Relaxed structures: SrPtIn

Films of SrPtIn with (001) faces were cut to different thicknesses. Each has the bulk's composition, and bare surfaces. Indices refer to the conventional cell of the ordered crystal (P213). The in-plane lattice was held at the bulk's, and all atoms relaxed.

SrPtIn (P213), relaxed in PBEsol:
{"group": "P2_13", "cell": {"a": 6.976}, "sites": [["In", "4a", 0.0775, 0.5775, 0.9225], ["Pt", "4a", 0.1984, 0.3016, 0.6984], ["Sr", "4a", 0.0673, 0.0673, 0.0673]]}

The (001) surface of SrPtIn (P213), 3.5 Å film, relaxed in r2SCAN:
6
Lattice="7.0327 0 0 0 7.0327 0 0 0 15.7677" pbc="T T F"
Pt 1.208 1.584 6.719
Sr 3.076 3.717 7.453
In 3.125 0.232 7.87
In 6.642 3.285 7.898
Sr 6.592 6.832 8.314
Pt 4.725 1.932 9.048

The (001) surface of SrPtIn (P213), 3.5 Å film, relaxed in PBEsol:
6
Lattice="6.9763 0 0 0 6.9763 0 0 0 15.7677" pbc="T T F"
Pt 1.2 1.597 6.71
Sr 3.053 3.676 7.507
In 3.096 0.22 7.845
In 6.585 3.268 7.923
Sr 6.541 6.788 8.261
Pt 4.689 1.891 9.058

The (001) surface of SrPtIn (P213), 7.0 Å film, relaxed in r2SCAN:
12
Lattice="7.0327 0 0 0 7.0327 0 0 0 19.2558" pbc="T T F"
Pt 1.262 1.509 6.747
In 6.343 3.116 7.354
Sr 2.892 3.838 7.489
In 3.07 0.356 8.242
Sr 6.634 6.675 8.363
Pt 4.827 2.088 9.258
Pt 2.206 5.604 9.998
Sr 0.398 3.158 10.893
In 3.963 3.872 11.013
Sr 4.141 0.322 11.767
In 0.69 6.632 11.902
Pt 5.77 5.025 12.508

The (001) surface of SrPtIn (P213), 7.0 Å film, relaxed in PBEsol:
12
Lattice="6.9763 0 0 0 6.9763 0 0 0 19.2558" pbc="T T F"
Pt 1.265 1.498 6.749
In 6.308 3.106 7.377
Sr 2.875 3.794 7.529
In 3.058 0.351 8.247
Sr 6.602 6.634 8.368
Pt 4.808 2.059 9.275
Pt 2.168 5.547 9.981
Sr 0.375 3.146 10.888
In 3.918 3.839 11.009
Sr 4.101 0.305 11.727
In 0.669 6.594 11.879
Pt 5.712 4.986 12.507

The (001) surface of SrPtIn (P213), 10.5 Å film, relaxed in r2SCAN:
18
Lattice="7.0327 0 0 0 7.0327 0 0 0 22.744" pbc="T T F"
Pt 1.314 1.525 6.762
In 6.404 3.129 7.33
Sr 2.967 3.845 7.493
In 3.092 0.385 8.299
Sr 6.636 6.669 8.363
Pt 4.868 2.131 9.226
Pt 2.16 5.604 9.97
Sr 0.495 3.052 10.905
In 4.088 4.042 10.877
Sr 4.011 0.465 11.839
In 0.572 6.507 11.867
Pt 5.676 4.945 12.774
Pt 1.352 1.385 13.518
In 6.608 3.131 14.445
Sr 3.12 3.88 14.381
Sr 6.483 6.704 15.251
In 2.888 0.387 15.414
Pt 4.83 1.991 15.982

The (001) surface of SrPtIn (P213), 10.5 Å film, relaxed in PBEsol:
18
Lattice="6.9763 0 0 0 6.9763 0 0 0 22.744" pbc="T T F"
Pt 1.313 1.517 6.77
In 6.382 3.132 7.396
Sr 2.954 3.796 7.547
In 3.072 0.377 8.314
Sr 6.597 6.633 8.37
Pt 4.847 2.095 9.263
Pt 2.108 5.542 9.958
Sr 0.467 3.041 10.931
In 4.027 3.998 10.895
Sr 3.955 0.447 11.812
In 0.539 6.467 11.849
Pt 5.597 4.923 12.786
Pt 1.359 1.393 13.481
In 6.56 3.111 14.43
Sr 3.109 3.831 14.374
Sr 6.442 6.668 15.197
In 2.894 0.356 15.348
Pt 4.801 1.971 15.974

The (001) surface of SrPtIn (P213), 14.0 Å film, relaxed in r2SCAN:
24
Lattice="7.0327 0 0 0 7.0327 0 0 0 26.2321" pbc="T T F"
Pt 1.297 1.515 6.729
In 6.384 3.113 7.306
Sr 2.939 3.842 7.468
In 3.062 0.394 8.296
Sr 6.616 6.667 8.345
Pt 4.848 2.131 9.205
Pt 2.127 5.605 9.952
In 4.049 4.043 10.842
Sr 0.461 3.04 10.9
Sr 4.009 0.475 11.84
In 0.566 6.479 11.89
Pt 5.667 4.891 12.733
Pt 1.365 1.375 13.499
In 6.466 2.963 14.342
Sr 3.024 3.991 14.392
Sr 6.572 6.556 15.332
In 2.983 0.527 15.39
Pt 4.906 2.089 16.28
Pt 2.185 5.648 17.027
Sr 0.417 3.151 17.887
In 3.971 3.91 17.936
Sr 4.094 0.326 18.765
In 0.649 6.63 18.926
Pt 5.735 5.032 19.503

The (001) surface of SrPtIn (P213), 14.0 Å film, relaxed in PBEsol:
24
Lattice="6.9763 0 0 0 6.9763 0 0 0 26.2321" pbc="T T F"
Pt 1.296 1.509 6.755
In 6.361 3.118 7.386
Sr 2.928 3.793 7.534
In 3.044 0.383 8.321
Sr 6.577 6.632 8.367
Pt 4.826 2.094 9.256
Pt 2.082 5.541 9.953
Sr 0.437 3.029 10.937
In 3.989 3.992 10.88
Sr 3.959 0.454 11.828
In 0.542 6.441 11.886
Pt 5.595 4.871 12.757
Pt 1.381 1.383 13.475
In 6.434 2.953 14.346
Sr 3.017 3.942 14.404
Sr 6.54 6.517 15.295
In 2.987 0.504 15.352
Pt 4.895 2.053 16.279
Pt 2.15 5.582 16.976
Sr 0.399 3.144 17.865
In 3.932 3.871 17.911
Sr 4.048 0.305 18.698
In 0.615 6.606 18.846
Pt 5.68 4.997 19.477
